Relaxed structures from a DFT study of Zn on Y's site in Y2O3 (Ia-3)

They can include metastable forms and reference structures, such as a clean host or a free molecule. Learned potentials proposed many of the starting structures, and made any amorphous part.

A periodic cell (O48Y31Zn, charge -1), relaxed in r2SCAN:
80
Lattice="0 0 -10.6087 0 10.6087 0 10.6087 0 0" pbc="T T T"
Zn 0.016 0.041 -10.575
Y 8.003 2.261 -10.604
Y 2.631 2.976 -10.603
O 3.828 1.384 -9.562
O 6.806 3.921 -9.57
O 1.49 6.694 -9.575
O 9.117 9.233 -9.59
O 9.595 1.486 -9.232
O 1.046 3.829 -9.227
O 6.35 6.803 -9.239
O 4.254 9.124 -9.232
O 6.691 1.036 -9.118
O 3.929 4.265 -9.11
O 9.229 6.352 -9.128
O 1.367 9.608 -9.141
Y 0.004 8.008 -8.356
Y 5.314 2.651 -8.308
Y 2.975 0.007 -7.98
Y 2.299 5.316 -7.962
Y 7.615 5.306 -7.969
Y 8.345 10.6 -8.006
Y 0.007 2.635 -7.63
Y 5.303 7.966 -7.621
O 1.384 1.047 -6.782
O 9.233 4.256 -6.807
O 3.925 6.353 -6.8
O 6.686 9.568 -6.81
O 4.263 1.502 -6.679
O 6.353 3.814 -6.685
O 1.038 6.809 -6.694
O 9.575 9.118 -6.694
O 9.124 1.379 -6.354
O 6.793 6.681 -6.356
O 3.803 9.235 -6.357
O 1.501 3.932 -6.346
Y 10.607 0 -5.306
Y 2.649 2.3 -5.293
Y 7.964 2.99 -5.308
Y 5.302 5.304 -5.308
Y 10.607 5.304 -5.308
Y 2.64 7.617 -5.308
Y 7.957 8.306 -5.319
Y 5.302 10.607 -5.305
O 6.802 1.373 -4.26
O 3.812 3.926 -4.258
O 9.102 6.673 -4.271
O 1.483 9.231 -4.269
O 1.034 1.489 -3.915
O 9.566 3.799 -3.923
O 4.253 6.794 -3.93
O 6.343 9.104 -3.935
O 3.918 1.039 -3.803
O 6.681 4.254 -3.816
O 1.373 6.348 -3.811
O 9.223 9.56 -3.831
Y 5.304 2.64 -2.994
Y 10.604 7.973 -2.983
Y 8.306 5.293 -2.652
Y 2.256 0 -2.604
Y 2.99 5.301 -2.645
Y 7.632 10.603 -2.634
Y 10.597 2.602 -2.262
Y 5.293 7.958 -2.305
O 9.229 1.018 -1.485
O 1.377 4.253 -1.486
O 6.675 6.343 -1.506
O 3.921 9.576 -1.494
O 6.348 1.485 -1.378
O 4.254 3.802 -1.376
O 9.559 6.781 -1.388
O 1.039 9.098 -1.398
O 6.78 9.224 -1.052
O 1.472 1.364 -1.003
O 9.116 3.918 -1.035
O 3.801 6.686 -1.044
Y -0.001 5.306 -0.004
Y 5.304 5.303 -0.004
Y 7.976 7.633 -0.009
Y 2.604 8.345 -0.016
Y 5.304 10.607 -0.001

A periodic cell (O48Y31Zn, charge +1, atomic moments summing to 1.8 μB), relaxed in r2SCAN:
80
Lattice="0 0 -10.6087 0 10.6087 0 10.6087 0 0" pbc="T T T"
Zn 0 0.004 -10.607
Y 7.973 2.277 -10.59
Y 2.644 2.988 -10.578
O 9.206 9.279 -9.661
O 3.829 1.385 -9.573
O 6.811 3.923 -9.567
O 1.493 6.708 -9.576
O 9.651 1.405 -9.277
O 1.036 3.83 -9.226
O 6.349 6.818 -9.244
O 4.219 9.123 -9.234
O 1.327 9.66 -9.217
O 6.707 1.036 -9.116
O 3.92 4.259 -9.117
O 9.232 6.391 -9.124
Y 5.319 2.656 -8.305
Y 0.02 7.976 -8.336
Y 2.987 0.032 -7.966
Y 2.304 5.322 -7.955
Y 7.614 5.319 -7.961
Y 8.331 10.588 -7.976
Y 0.031 2.646 -7.622
Y 5.289 7.96 -7.617
O 1.384 1.037 -6.782
O 9.24 4.257 -6.823
O 3.92 6.352 -6.795
O 6.684 9.566 -6.815
O 4.257 1.494 -6.69
O 6.351 3.815 -6.69
O 1.044 6.814 -6.688
O 9.573 9.114 -6.711
O 9.121 1.376 -6.391
O 1.493 3.922 -6.352
O 6.791 6.687 -6.354
O 3.788 9.241 -6.354
Y 5.301 -0.001 -5.307
Y 10.606 0.001 -5.306
Y 2.655 2.305 -5.29
Y 7.959 2.994 -5.319
Y 5.302 5.303 -5.307
Y 10.606 5.304 -5.309
Y 2.649 7.615 -5.291
Y 7.952 8.304 -5.325
O 6.816 1.367 -4.261
O 3.813 3.922 -4.259
O 9.111 6.685 -4.262
O 1.485 9.233 -4.223
O 1.035 1.495 -3.901
O 9.565 3.795 -3.926
O 4.257 6.792 -3.924
O 6.349 9.114 -3.925
O 3.922 1.044 -3.797
O 6.685 4.258 -3.819
O 1.365 6.349 -3.794
O 9.222 9.57 -3.831
Y 5.318 2.65 -2.996
Y 10.575 7.959 -2.993
Y 2.993 5.292 -2.651
Y 8.302 5.284 -2.658
Y 2.275 0.019 -2.636
Y 7.619 10.577 -2.649
Y 10.585 2.633 -2.278
Y 5.286 7.953 -2.309
O 1.375 4.216 -1.49
O 6.686 6.35 -1.498
O 3.901 9.574 -1.496
O 9.277 0.95 -1.402
O 6.388 1.486 -1.379
O 4.255 3.788 -1.37
O 9.567 6.779 -1.388
O 0.964 9.193 -1.343
O 9.114 3.901 -1.036
O 3.797 6.685 -1.045
O 6.778 9.223 -1.042
O 1.395 1.326 -0.949
Y 5.304 0 -0.003
Y -0.001 5.305 -0.004
Y 5.303 5.303 -0.004
Y 7.96 7.62 -0.034
Y 2.636 8.33 -0.023

A periodic cell (O48Y31Zn, atomic moments summing to 0.9 μB), relaxed in r2SCAN:
80
Lattice="0 0 -10.6087 0 10.6087 0 10.6087 0 0" pbc="T T T"
Y 7.992 2.261 -10.601
Y 2.636 2.98 -10.578
O 9.212 9.286 -9.666
O 3.826 1.381 -9.569
O 6.809 3.919 -9.571
O 1.498 6.685 -9.583
O 9.63 1.435 -9.26
O 1.041 3.825 -9.223
O 6.358 6.816 -9.246
O 4.25 9.121 -9.235
O 6.703 1.031 -9.117
O 3.921 4.254 -9.115
O 9.233 6.392 -9.129
O 1.383 9.598 -9.129
Y 5.321 2.648 -8.304
Y 0.047 7.995 -8.34
Y 2.983 0.007 -7.965
Y 8.35 0.002 -7.985
Y 2.302 5.315 -7.955
Y 7.619 5.314 -7.97
Y 0.016 2.632 -7.627
Y 5.299 7.962 -7.618
O 1.386 1.043 -6.776
O 9.238 4.258 -6.817
O 3.927 6.346 -6.799
O 6.692 9.569 -6.82
O 4.265 1.5 -6.678
O 6.353 3.816 -6.69
O 1.044 6.805 -6.689
O 9.571 9.115 -6.715
O 9.122 1.377 -6.363
O 6.795 6.683 -6.358
O 1.497 3.922 -6.347
O 3.807 9.231 -6.348
Y 2.654 2.299 -5.289
Y 7.959 2.993 -5.314
Y 0 5.301 -5.308
Y 5.304 5.302 -5.307
Y 2.648 7.61 -5.301
Y 7.954 8.304 -5.322
Y 0.001 10.605 -5.308
Y 5.305 10.606 -5.306
O 6.806 1.372 -4.261
O 3.814 3.921 -4.256
O 9.112 6.68 -4.268
O 1.488 9.228 -4.253
O 1.037 1.486 -3.898
O 9.564 3.797 -3.924
O 4.255 6.79 -3.925
O 6.346 9.105 -3.931
O 3.917 1.034 -3.793
O 6.681 4.257 -3.814
O 1.37 6.345 -3.798
O 9.226 9.561 -3.837
Y 5.309 2.642 -2.995
Y 10.596 7.971 -2.986
Y 8.304 5.291 -2.66
Y 2.991 5.293 -2.644
Y 2.256 10.599 -2.625
Y 7.629 10.594 -2.645
Y 10.567 2.61 -2.274
Y 5.287 7.957 -2.308
O 9.242 0.989 -1.465
O 1.375 4.212 -1.488
O 6.686 6.35 -1.498
O 3.907 9.576 -1.494
O 6.365 1.485 -1.377
O 4.252 3.789 -1.367
O 9.568 6.776 -1.392
O 0.989 9.158 -1.361
O 9.11 3.913 -1.036
O 3.8 6.685 -1.042
O 6.78 9.223 -1.043
O 1.393 1.317 -0.942
Zn 10.59 0.018 -0.006
Y -0.001 5.302 -0.003
Y 5.304 5.303 -0.002
Y 7.973 7.625 -0.038
Y 2.613 8.344 -0.01
Y 5.304 10.607 -0.002

A periodic cell (O48Y31Zn, charge -3), relaxed in r2SCAN:
80
Lattice="0 0 -10.6087 0 10.6087 0 10.6087 0 0" pbc="T T T"
Y 2.603 2.946 -10.578
Y 7.956 7.619 -10.605
Y 2.612 8.29 -10.592
Zn 0.678 0.693 -9.925
O 3.9 1.395 -9.608
O 6.767 3.913 -9.603
O 1.477 6.624 -9.611
O 8.945 9.115 -9.406
O 1.01 3.886 -9.217
O 6.328 6.767 -9.239
O 4.322 9.126 -9.249
O 6.639 1.001 -9.141
O 9.286 1.718 -9.104
O 3.922 4.259 -9.106
O 9.195 6.276 -9.149
O 1.531 9.248 -8.865
Y 5.316 2.627 -8.334
Y 10.545 7.949 -8.315
Y 2.952 0.031 -8.021
Y 8.297 0.012 -8.007
Y 2.283 5.306 -7.985
Y 7.607 5.261 -7.987
Y 0.04 2.596 -7.659
Y 5.308 7.971 -7.634
O 9.227 4.254 -6.796
O 3.929 6.34 -6.82
O 6.682 9.563 -6.802
O 1.402 1.005 -6.725
O 4.267 1.503 -6.699
O 6.349 3.792 -6.689
O 1.015 6.754 -6.698
O 9.557 9.091 -6.651
O 1.509 3.911 -6.352
O 6.794 6.66 -6.363
O 3.826 9.22 -6.355
O 9.133 1.363 -6.304
Y 2.63 7.601 -5.354
Y 2.634 2.274 -5.306
Y 7.978 2.977 -5.31
Y 5.293 5.286 -5.322
Y 10.605 5.277 -5.322
Y 7.957 8.29 -5.316
Y 5.297 10.597 -5.333
Y 10.599 10.582 -5.31
O 6.777 1.373 -4.29
O 3.797 3.92 -4.269
O 9.099 6.651 -4.29
O 1.471 9.188 -4.335
O 1.008 1.47 -3.985
O 4.254 6.79 -3.951
O 6.329 9.09 -3.958
O 3.921 1.008 -3.854
O 9.57 3.809 -3.938
O 6.669 4.247 -3.823
O 1.38 6.32 -3.843
O 9.215 9.525 -3.809
Y 5.268 2.625 -3.011
Y 0.016 7.948 -2.991
Y 7.629 0.007 -2.663
Y 8.299 5.294 -2.66
Y 2.301 10.538 -2.66
Y 2.988 5.304 -2.639
Y 0.023 2.605 -2.324
Y 5.299 7.95 -2.319
O 9.129 1.203 -1.671
O 1.371 4.31 -1.487
O 6.659 6.321 -1.521
O 1.216 8.934 -1.494
O 3.968 9.554 -1.518
O 1.743 1.522 -1.356
O 6.29 1.465 -1.422
O 4.262 3.815 -1.391
O 9.532 6.803 -1.404
O 9.1 3.957 -1.06
O 6.812 9.207 -1.087
O 3.816 6.676 -1.044
Y 7.964 2.293 -0.071
Y 5.284 5.288 -0.014
Y 10.591 5.302 -0.023
Y 5.313 10.589 -0.026

A periodic cell (O48Y31Zn, charge -2, atomic moments summing to 0.6 μB), relaxed in r2SCAN:
80
Lattice="0 0 -10.6087 0 10.6087 0 10.6087 0 0" pbc="T T T"
Y 2.604 2.958 -10.546
Zn 0.64 0.629 -9.98
O 3.921 1.387 -9.615
O 6.802 3.902 -9.599
O 1.486 6.704 -9.576
O 8.918 9.09 -9.401
O 9.557 1.483 -9.256
O 1.004 3.914 -9.224
O 6.318 6.764 -9.246
O 4.268 9.133 -9.229
O 6.712 1.034 -9.133
O 3.916 4.252 -9.107
O 9.223 6.297 -9.143
O 1.364 9.548 -9.126
Y 10.559 7.995 -8.358
Y 5.334 2.636 -8.335
Y 2.968 0.064 -8.014
Y 2.284 5.327 -7.974
Y 7.617 5.277 -7.988
Y 8.314 10.589 -7.99
Y 0.074 2.595 -7.652
Y 5.299 7.963 -7.631
O 9.236 4.238 -6.825
O 3.925 6.345 -6.81
O 6.675 9.563 -6.804
O 1.396 0.996 -6.697
O 4.261 1.503 -6.702
O 6.354 3.8 -6.694
O 1.021 6.795 -6.708
O 9.581 9.106 -6.653
O 9.14 1.382 -6.352
O 1.511 3.908 -6.359
O 6.793 6.666 -6.37
O 3.796 9.227 -6.371
Y 2.646 2.276 -5.284
Y 7.973 2.98 -5.319
Y 5.301 5.292 -5.318
Y 10.599 5.286 -5.34
Y 2.632 7.609 -5.332
Y 7.953 8.289 -5.32
Y 5.28 10.59 -5.323
Y 10.591 10.6 -5.282
O 6.774 1.365 -4.301
O 3.809 3.916 -4.266
O 9.094 6.646 -4.301
O 1.475 9.215 -4.314
O 6.319 9.085 -3.964
O 1.043 1.478 -3.907
O 9.573 3.807 -3.944
O 4.249 6.785 -3.944
O 3.912 1.012 -3.815
O 6.676 4.24 -3.826
O 1.374 6.309 -3.847
O 9.208 9.527 -3.814
Y 5.287 2.624 -3.002
Y 0.005 7.941 -3.005
Y 8.299 5.29 -2.665
Y 7.614 10.605 -2.669
Y 2.989 5.292 -2.646
Y 2.262 10.55 -2.615
Y 10.598 2.621 -2.305
Y 5.299 7.945 -2.321
O 9.101 1.209 -1.7
O 1.391 4.258 -1.48
O 6.655 6.309 -1.526
O 1.22 8.91 -1.52
O 3.967 9.574 -1.504
O 6.306 1.469 -1.397
O 4.246 3.785 -1.383
O 9.536 6.797 -1.411
O 1.491 1.355 -1.062
O 6.804 9.2 -1.084
O 9.116 3.958 -1.037
O 3.816 6.667 -1.046
Y 8.005 2.253 -0.061
Y 0 5.33 -0.028
Y 5.294 5.27 -0.021
Y 7.949 7.605 -0.006
Y 2.63 8.306 -0.021
Y 5.338 10.584 -0.011

A periodic cell (O48Y31Zn, charge -1), relaxed in r2SCAN:
80
Lattice="0 0 -10.6087 0 10.6087 0 10.6087 0 0" pbc="T T T"
Y 2.638 2.993 -10.606
Y 5.293 5.314 -10.598
Y 7.941 7.614 -10.6
Y 2.67 8.328 -10.585
Y 5.261 10.585 -10.562
O 6.785 3.926 -9.576
O 1.489 6.698 -9.573
O 9.127 9.239 -9.575
O 3.724 1.345 -9.514
O 4.328 9.017 -9.309
O 9.556 1.506 -9.243
O 1.028 3.82 -9.241
O 6.359 6.781 -9.226
O 6.67 1.042 -9.115
O 3.908 4.252 -9.12
O 9.243 6.364 -9.11
O 1.406 9.622 -9.111
Y 5.272 2.626 -8.283
Y 0.027 7.984 -8.307
Zn 2.689 0.237 -8.19
Y 8.306 0.005 -7.964
Y 2.297 5.31 -7.963
Y 7.6 5.314 -7.962
Y 0.004 2.652 -7.623
Y 5.254 8.003 -7.605
O 1.42 1.033 -6.869
O 9.235 4.264 -6.804
O 3.912 6.316 -6.805
O 6.7 9.583 -6.812
O 6.362 3.826 -6.696
O 1.033 6.799 -6.69
O 9.571 9.118 -6.696
O 4.333 1.601 -6.606
O 9.134 1.38 -6.355
O 1.489 3.926 -6.358
O 6.79 6.689 -6.342
O 3.894 9.153 -6.23
Y 5.261 0.007 -5.359
Y 2.672 2.292 -5.342
Y 7.95 2.996 -5.31
Y 5.301 5.304 -5.312
Y 10.607 5.309 -5.311
Y 2.67 7.62 -5.314
Y 7.94 8.315 -5.31
Y 0.034 10.598 -5.34
O 6.805 1.388 -4.254
O 3.799 3.925 -4.263
O 9.112 6.691 -4.269
O 1.482 9.221 -4.26
O 1.029 1.491 -3.954
O 9.561 3.819 -3.933
O 4.261 6.782 -3.916
O 6.354 9.116 -3.919
O 3.911 1.044 -3.802
O 6.681 4.265 -3.814
O 1.367 6.34 -3.801
O 9.236 9.583 -3.83
Y 5.296 2.644 -3.009
Y 10.601 7.966 -3.002
Y 2.294 0.001 -2.667
Y 7.592 0.003 -2.66
Y 2.999 5.302 -2.652
Y 8.295 5.314 -2.658
Y 10.595 2.651 -2.32
Y 5.298 7.964 -2.305
O 9.222 1.046 -1.497
O 1.367 4.259 -1.496
O 6.675 6.347 -1.494
O 3.909 9.577 -1.509
O 6.322 1.49 -1.373
O 4.252 3.8 -1.372
O 9.555 6.806 -1.379
O 1.026 9.124 -1.378
O 1.483 1.388 -1.063
O 9.105 3.932 -1.048
O 3.797 6.685 -1.044
O 6.786 9.235 -1.03
Y 0.007 0.012 -0.006
Y 7.93 2.309 -0.008
Y 10.6 5.314 -0.006

A periodic cell (O48Y31Zn, charge +1), relaxed in r2SCAN:
80
Lattice="0 0 -10.6087 0 10.6087 0 10.6087 0 0" pbc="T T T"
Y 5.286 0.053 -10.555
Y 7.948 2.311 -10.586
Y 2.632 2.989 -10.582
Y 5.302 5.286 -10.591
Y 10.601 5.298 -10.593
Y 7.971 7.607 -10.602
Y 2.567 8.305 -10.6
O 6.788 3.913 -9.552
O 9.104 9.23 -9.553
O 3.728 1.344 -9.512
O 1.478 6.686 -9.548
O 9.555 1.492 -9.22
O 1.042 3.823 -9.214
O 6.368 6.78 -9.22
O 1.351 9.607 -9.176
O 6.669 1.033 -9.078
O 3.923 4.263 -9.086
O 9.237 6.354 -9.103
O 4.246 9 -9.094
Y 5.265 2.619 -8.251
Y 0.01 7.979 -8.291
Zn 2.572 0.312 -8.222
Y 2.311 5.308 -7.951
Y 7.646 5.252 -7.956
Y 8.307 10.602 -7.944
O 3.793 9.408 -7.694
Y 0.018 2.638 -7.612
Y 5.448 7.841 -7.58
O 1.412 1.036 -6.832
O 9.248 4.234 -6.791
O 6.682 9.531 -6.752
O 6.37 3.815 -6.67
O 3.941 6.412 -6.746
O 1.029 6.775 -6.667
O 9.569 9.109 -6.664
O 4.375 1.607 -6.529
O 9.129 1.363 -6.329
O 1.514 3.923 -6.338
O 6.85 6.637 -6.313
Y 5.412 0.127 -5.305
Y 2.682 2.292 -5.312
Y 7.974 2.998 -5.296
Y 5.321 5.271 -5.269
Y 10.591 5.268 -5.306
Y 2.58 7.499 -5.253
Y 7.976 8.296 -5.266
Y 0.034 10.602 -5.323
O 1.601 9.224 -4.324
O 6.818 1.37 -4.242
O 3.813 3.921 -4.221
O 9.13 6.672 -4.242
O 1.058 1.464 -3.922
O 9.565 3.805 -3.917
O 4.251 6.808 -3.91
O 6.329 9.128 -3.913
O 3.965 0.993 -3.785
O 6.683 4.242 -3.784
O 1.397 6.334 -3.826
O 9.257 9.562 -3.792
Y 5.296 2.653 -2.963
Y 10.603 7.945 -2.993
Y 2.326 0.004 -2.634
Y 3.008 5.289 -2.606
Y 8.298 5.298 -2.634
Y 7.61 10.586 -2.609
Y 0 2.646 -2.307
Y 5.286 7.969 -2.27
O 9.207 1.056 -1.494
O 1.375 4.264 -1.483
O 6.675 6.354 -1.483
O 9.576 6.805 -1.378
O 1.032 9.113 -1.407
O 3.911 9.563 -1.377
O 6.316 1.471 -1.34
O 4.258 3.796 -1.348
O 1.485 1.379 -1.046
O 9.111 3.925 -1.027
O 3.802 6.689 -1.006
O 6.765 9.237 -0.989
Y 10.586 0.01 -0.01

A periodic cell (O48Y31Zn, charge +1, atomic moments summing to 1.7 μB), relaxed in r2SCAN:
80
Lattice="0 0 -10.6087 0 10.6087 0 10.6087 0 0" pbc="T T T"
Y 0.034 0.034 -10.592
Y 2.635 2.991 -10.596
O 6.798 3.946 -9.576
O 1.483 6.695 -9.566
O 9.166 9.242 -9.568
O 3.755 1.321 -9.463
O 9.569 1.503 -9.23
O 1.039 3.822 -9.234
O 6.308 6.85 -9.238
O 4.242 9.122 -9.201
O 6.69 1.045 -9.125
O 3.921 4.257 -9.126
O 9.213 6.361 -9.104
O 1.469 9.609 -9.068
Y 5.312 2.661 -8.356
Y 0.021 7.962 -8.293
Y 8.319 0.001 -7.958
Y 2.303 5.306 -7.959
Y 7.612 5.304 -7.96
Zn 2.889 10.591 -7.961
Y 0.024 2.645 -7.628
Y 5.305 7.955 -7.567
O 1.485 0.998 -6.852
O 9.216 4.246 -6.814
O 3.921 6.354 -6.792
O 6.689 9.563 -6.795
O 4.257 1.506 -6.706
O 6.311 3.761 -6.681
O 1.039 6.788 -6.684
O 9.568 9.104 -6.689
O 1.485 3.914 -6.353
O 3.755 9.296 -6.444
O 9.171 1.367 -6.348
O 6.797 6.667 -6.347
Y 2.615 2.304 -5.293
Y 7.968 2.979 -5.305
Y 5.297 5.301 -5.293
Y 10.6 5.299 -5.308
Y 2.635 7.62 -5.322
Y 7.968 8.295 -5.302
Y 0.035 10.571 -5.328
Y 5.304 10.569 -5.307
O 6.785 1.362 -4.284
O 3.805 3.917 -4.269
O 9.117 6.68 -4.262
O 1.509 9.222 -4.248
O 1.032 1.481 -3.946
O 9.564 3.804 -3.932
O 4.253 6.811 -3.936
O 6.34 9.111 -3.928
O 3.924 1.033 -3.844
O 6.683 4.25 -3.817
O 1.379 6.345 -3.826
O 9.24 9.569 -3.825
Y 5.299 2.65 -3.007
Y 10.607 7.951 -2.995
Y 2.312 -0.001 -2.654
Y 2.993 5.304 -2.654
Y 8.297 5.304 -2.655
Y 7.617 10.607 -2.654
Y -0.001 2.655 -2.314
Y 5.298 7.959 -2.302
O 9.239 1.039 -1.484
O 1.379 4.262 -1.483
O 6.682 6.357 -1.493
O 3.924 9.575 -1.464
O 6.341 1.498 -1.381
O 4.253 3.797 -1.374
O 9.562 6.803 -1.377
O 1.033 9.125 -1.364
O 1.51 1.386 -1.06
O 9.117 3.928 -1.049
O 3.804 6.694 -1.04
O 6.782 9.247 -1.024
Y 5.301 0.04 0.001
Y 7.968 2.313 -0.006
Y 5.295 5.309 -0.016
Y 10.598 5.309 -0.002
Y 7.967 7.63 -0.006
Y 2.616 8.308 -0.012

A periodic cell (O48Y31Zn, charge +3, atomic moments summing to 1.8 μB), relaxed in r2SCAN:
80
Lattice="0 0 -10.6087 0 10.6087 0 10.6087 0 0" pbc="T T T"
Y 2.639 2.994 -10.601
O 6.783 3.931 -9.562
O 3.779 1.302 -9.47
O 1.476 6.829 -9.502
O 9.238 9.234 -9.541
O 9.523 1.529 -9.274
O 1.039 3.874 -9.259
O 6.315 6.835 -9.243
O 4.164 9.173 -9.185
O 6.673 1.039 -9.112
O 3.921 4.249 -9.124
O 9.208 6.331 -9.096
O 1.124 10.142 -8.479
Y 5.314 2.675 -8.314
Y 10.514 7.852 -8.2
Zn 3.64 0 -7.955
Y 2.319 5.306 -7.957
Y 7.577 5.305 -7.956
Y 8.313 10.607 -7.955
Y 10.515 2.757 -7.712
Y 5.313 7.934 -7.598
O 1.135 0.454 -7.445
O 9.208 4.277 -6.817
O 3.921 6.359 -6.785
O 6.672 9.569 -6.8
O 4.165 1.436 -6.726
O 6.317 3.773 -6.669
O 1.04 6.738 -6.653
O 9.524 9.079 -6.637
O 9.241 1.374 -6.371
O 1.477 3.781 -6.413
O 6.783 6.677 -6.35
O 3.78 9.306 -6.439
Y 7.969 2.984 -5.3
Y 0.009 5.271 -5.277
Y 5.316 5.315 -5.293
Y 2.639 7.617 -5.308
Y 7.941 8.261 -5.282
Y 5.335 10.592 -5.272
Y 2.726 2.363 -5.239
Y 10.545 10.516 -5.222
O 6.816 1.365 -4.282
O 3.813 3.923 -4.26
O 9.149 6.672 -4.253
O 1.5 9.222 -4.226
O 1.076 1.484 -4.039
O 9.568 3.797 -3.936
O 4.261 6.815 -3.936
O 6.346 9.121 -3.924
O 3.956 1.06 -3.805
O 6.698 4.257 -3.821
O 1.398 6.338 -3.813
O 9.24 9.544 -3.779
Y 5.34 2.667 -2.98
Y 0.02 7.926 -2.96
Y 2.34 0 -2.651
Y 7.611 0.001 -2.652
Y 8.305 5.303 -2.651
Y 3.013 5.306 -2.65
Y 0.017 2.682 -2.343
Y 5.337 7.944 -2.323
O 9.239 1.065 -1.524
O 1.398 4.268 -1.492
O 6.697 6.352 -1.484
O 3.956 9.552 -1.495
O 6.344 1.486 -1.379
O 4.26 3.794 -1.368
O 9.565 6.813 -1.368
O 1.074 9.126 -1.263
O 1.499 1.387 -1.076
O 9.149 3.937 -1.048
O 3.814 6.687 -1.04
O 6.817 9.244 -1.023
Y 10.543 0.092 -0.081
Y 2.725 8.247 -0.065
Y 5.338 0.015 -0.029
Y 7.939 2.348 -0.022
Y 0.01 5.34 -0.029
Y 5.315 5.293 -0.01
Y 7.966 7.625 0

A periodic cell (O48Y31Zn, atomic moments summing to 0.9 μB), relaxed in r2SCAN:
80
Lattice="0 0 -10.6087 0 10.6087 0 10.6087 0 0" pbc="T T T"
Y 0.036 0.022 -10.587
Y 5.272 0.022 -10.588
Y 2.652 2.967 -10.585
O 6.794 3.933 -9.573
O 1.49 6.685 -9.57
O 9.152 9.238 -9.567
O 3.752 1.313 -9.465
O 4.327 9.006 -9.308
O 9.568 1.5 -9.227
O 1.043 3.815 -9.234
O 6.339 6.813 -9.227
O 6.688 1.038 -9.122
O 3.921 4.254 -9.117
O 9.229 6.358 -9.108
O 1.455 9.593 -9.08
Y 5.288 2.629 -8.316
Y 0.027 7.968 -8.298
Y 8.312 0.001 -7.957
Y 2.305 5.305 -7.959
Y 7.61 5.305 -7.959
Zn 2.825 10.592 -7.948
Y 0.028 2.639 -7.62
Y 5.289 7.976 -7.593
O 1.455 1.013 -6.839
O 9.231 4.252 -6.811
O 3.921 6.355 -6.798
O 6.687 9.569 -6.797
O 6.346 3.804 -6.691
O 1.042 6.794 -6.684
O 9.568 9.108 -6.69
O 4.341 1.613 -6.598
O 3.744 9.304 -6.466
O 1.494 3.922 -6.351
O 9.152 1.371 -6.347
O 6.795 6.678 -6.344
Y 2.649 2.299 -5.311
Y 7.96 2.987 -5.31
Y 5.297 5.303 -5.303
Y 10.607 5.302 -5.31
Y 2.65 7.642 -5.334
Y 7.955 8.304 -5.303
Y 0.035 10.587 -5.331
Y 5.273 10.6 -5.336
O 6.788 1.371 -4.278
O 3.803 3.928 -4.257
O 9.114 6.682 -4.263
O 1.5 9.225 -4.255
O 1.029 1.486 -3.941
O 9.563 3.808 -3.931
O 4.255 6.815 -3.942
O 6.336 9.117 -3.932
O 3.918 1.03 -3.81
O 6.681 4.257 -3.817
O 1.379 6.351 -3.825
O 9.236 9.572 -3.823
Y 5.296 2.644 -3.006
Y 10.606 7.957 -2.999
Y 2.301 0.001 -2.655
Y 7.605 0 -2.655
Y 2.989 5.303 -2.654
Y 8.295 5.304 -2.655
Y 10.606 2.65 -2.312
Y 5.296 7.965 -2.305
O 9.235 1.036 -1.483
O 1.377 4.257 -1.488
O 6.68 6.353 -1.492
O 3.916 9.575 -1.495
O 6.34 1.496 -1.38
O 4.256 3.795 -1.369
O 9.561 6.8 -1.379
O 1.026 9.123 -1.37
O 1.5 1.384 -1.055
O 3.803 6.683 -1.051
O 9.113 3.925 -1.047
O 6.786 9.24 -1.032
Y 7.955 2.305 -0.002
Y 5.295 5.303 -0.006
Y 10.604 5.304 -0.001
Y 7.961 7.625 -0.002
Y 2.639 8.307 -0.004

A periodic cell (O48Y31Zn, charge +2, atomic moments summing to 0.9 μB), relaxed in r2SCAN:
80
Lattice="0 0 -10.6087 0 10.6087 0 10.6087 0 0" pbc="T T T"
Y 5.296 0.078 -10.597
Y 7.964 2.315 -10.593
Y 2.62 3.002 -10.589
Y 5.298 5.293 -10.603
Y 10.597 5.301 -10.597
Y 7.966 7.609 -10.606
O 6.788 3.915 -9.558
O 9.107 9.226 -9.555
O 3.721 1.352 -9.507
O 1.472 6.696 -9.549
O 9.556 1.486 -9.219
O 1.037 3.83 -9.211
O 6.358 6.784 -9.219
O 1.358 9.604 -9.171
O 6.668 1.032 -9.095
O 3.918 4.272 -9.093
O 9.226 6.349 -9.099
O 4.262 9.063 -9.052
Zn 2.493 0.361 -8.295
Y 5.281 2.64 -8.321
Y 0 7.972 -8.288
Y 7.649 5.247 -7.966
Y 2.302 5.316 -7.952
Y 8.303 10.599 -7.95
O 3.813 9.491 -7.721
Y 0.004 2.648 -7.614
Y 5.471 7.819 -7.567
O 1.424 1.048 -6.831
O 9.226 4.228 -6.787
O 6.327 3.774 -6.667
O 3.932 6.45 -6.748
O 1.022 6.777 -6.663
O 9.562 9.108 -6.667
O 6.667 9.521 -6.749
O 4.39 1.575 -6.563
O 9.129 1.359 -6.331
O 1.504 3.925 -6.337
O 6.852 6.615 -6.316
Y 5.444 0.079 -5.25
Y 2.64 2.301 -5.293
Y 7.979 2.986 -5.286
Y 5.307 5.279 -5.259
Y 10.581 5.27 -5.304
Y 7.991 8.281 -5.266
Y 0.026 10.593 -5.321
Y 2.561 7.49 -5.23
O 1.598 9.226 -4.319
O 6.819 1.36 -4.235
O 3.81 3.912 -4.233
O 9.125 6.667 -4.236
O 1.055 1.469 -3.925
O 9.559 3.801 -3.916
O 4.248 6.802 -3.906
O 6.341 9.112 -3.905
O 3.964 0.998 -3.81
O 6.675 4.24 -3.795
O 1.385 6.323 -3.816
O 9.258 9.558 -3.796
Y 5.295 2.659 -2.96
Y 10.599 7.94 -2.99
Y 2.324 0.006 -2.636
Y 3.004 5.288 -2.605
Y 8.291 5.296 -2.63
Y 7.628 10.579 -2.603
Y 10.607 2.651 -2.304
Y 5.282 7.963 -2.265
O 9.213 1.054 -1.492
O 1.372 4.265 -1.481
O 6.669 6.356 -1.485
O 4.255 3.798 -1.352
O 9.568 6.807 -1.375
O 1.034 9.108 -1.406
O 3.906 9.568 -1.374
O 6.326 1.48 -1.348
O 1.488 1.376 -1.043
O 9.112 3.927 -1.029
O 3.794 6.693 -1.002
O 6.76 9.243 -0.989
Y 10.577 0.008 -0.016
Y 2.555 8.307 -0.012
